Relaxed structures: Ga3BNAs3

In Ga3BNAs3, every As atom was replaced by P or Sb. Each began in the structure of Ga3BNAs3, and the atoms and the lattice relaxed within its symmetry.

Ga3BNAs3 (Amm2), relaxed in PBEsol (our DFT code):
{"group": "Amm2", "cell": {"a": 3.6, "b": 7.336, "c": 10.408}, "sites": [["As", "2a", 0, 0, 0.108], ["As", "4e", 0.5, 0.2296, 0.8865], ["B", "2b", 0.5, 0, 0.9979], ["Ga", "2b", 0.5, 0, 0.5253], ["Ga", "4d", 0, 0.2201, 0.7353], ["N", "2a", 0, 0, 0.6252]]}

Ga3BNAs3 (Amm2), relaxed in vdW-DF2 (VASP):
{"group": "Amm2", "cell": {"a": 3.759, "b": 7.608, "c": 10.844}, "sites": [["As", "2a", 0, 0, 0.1068], ["As", "4e", 0.5, 0.228, 0.8862], ["B", "2b", 0.5, 0, 0.996], ["Ga", "2b", 0.5, 0, 0.5248], ["Ga", "4d", 0, 0.2205, 0.7363], ["N", "2a", 0, 0, 0.6274]]}

Ga3BNSb3 (Amm2), relaxed in vdW-DF2 (VASP):
{"group": "Amm2", "cell": {"a": 3.966, "b": 8.176, "c": 11.861}, "sites": [["B", "2b", 0.5, 0, 0.9947], ["Ga", "2b", 0.5, 0, 0.538], ["Ga", "4d", 0, 0.2075, 0.7283], ["N", "2a", 0, 0, 0.6304], ["Sb", "2a", 0, 0, 0.1078], ["Sb", "4e", 0.5, 0.233, 0.8863]]}

Ga3BNSb3 (Amm2), relaxed in r2SCAN (our DFT code):
{"group": "Amm2", "cell": {"a": 3.829, "b": 7.873, "c": 11.242}, "sites": [["B", "2b", 0.5, 0, 0.9977], ["Ga", "2b", 0.5, 0, 0.5362], ["Ga", "4d", 0, 0.2074, 0.7284], ["N", "2a", 0, 0, 0.6274], ["Sb", "2a", 0, 0, 0.1111], ["Sb", "4e", 0.5, 0.2334, 0.8854]]}

Ga3BNSb3 (Amm2), held on the lattice of Ga3BNAs3, relaxed in PBEsol (our DFT code):
{"group": "Amm2", "cell": {"a": 3.601, "b": 7.337, "c": 10.403}, "sites": [["B", "2b", 0.5, 0, 0.9987], ["Ga", "2b", 0.5, 0, 0.5406], ["Ga", "4d", 0, 0.2082, 0.7273], ["N", "2a", 0, 0, 0.6202], ["Sb", "2a", 0, 0, 0.1133], ["Sb", "4e", 0.5, 0.2406, 0.8863]]}

Ga3BNSb3 (Amm2), held on the lattice of Ga3BNAs3, relaxed in r2SCAN (our DFT code):
{"group": "Amm2", "cell": {"a": 3.618, "b": 7.344, "c": 10.407}, "sites": [["B", "2b", 0.5, 0, 0.0001], ["Ga", "2b", 0.5, 0, 0.5382], ["Ga", "4d", 0, 0.208, 0.728], ["N", "2a", 0, 0, 0.6203], ["Sb", "2a", 0, 0, 0.1142], ["Sb", "4e", 0.5, 0.2387, 0.8856]]}
